Relaxed structures: Cd3SeTe2

Films of Cd3SeTe2 with (010) faces were cut to different thicknesses. Each has the bulk's composition, and bare surfaces. Indices refer to the conventional cell of the ordered crystal (Imm2). On the cubic axes of the simpler crystal in which Se and Te aren't told apart, (010) is of the type {110}. The in-plane lattice was held at the bulk's, and all atoms relaxed.

The (010) surface of Cd3SeTe2 (Imm2), 6.9 Å film, relaxed in PBE (GPAW):
6
Lattice="6.4437 0.0001 0 0 4.5722 0 0 0 17.5537" pbc="T T F"
Te 1.604 2.286 6.309
Cd 0.193 0 7.043
Se 4.627 0 8.777
Cd 3.055 2.286 8.777
Cd 0.193 0 10.51
Te 1.604 2.286 11.244

The (010) surface of Cd3SeTe2 (Imm2), 13.8 Å film, relaxed in PBE (GPAW):
12
Lattice="6.4437 0.0001 0 0 4.5722 0 0 0 24.432" pbc="T T F"
Te 1.64 2.286 6.292
Cd 0.315 0 7.176
Cd 3.229 2.286 8.632
Se 4.719 0 8.839
Te 1.539 2.286 10.983
Cd 6.278 0 11.055
Te 4.761 0 13.449
Cd 3.056 2.286 13.377
Se 1.497 2.286 15.593
Cd 0.007 0 15.8
Cd 3.537 2.286 17.256
Te 4.862 0 18.14

The (010) surface of Cd3SeTe2 (Imm2), 20.6 Å film, relaxed in PBE (GPAW):
18
Lattice="6.4437 0.0001 0 0 4.5722 0 0 0 31.3103" pbc="T T F"
Te 1.678 2.286 6.306
Cd 0.344 0 7.172
Cd 3.25 2.286 8.659
Se 4.746 0 8.83
Cd 6.32 0 11.026
Te 1.579 2.286 11.021
Te 4.773 0 13.403
Cd 3.084 2.286 13.449
Cd 0.071 0 15.655
Se 1.54 2.286 15.655
Te 4.773 0 17.907
Cd 3.084 2.286 17.861
Cd 6.32 0 20.285
Te 1.579 2.286 20.29
Se 4.746 0 22.48
Cd 3.25 2.286 22.652
Cd 0.344 0 24.138
Te 1.678 2.286 25.004
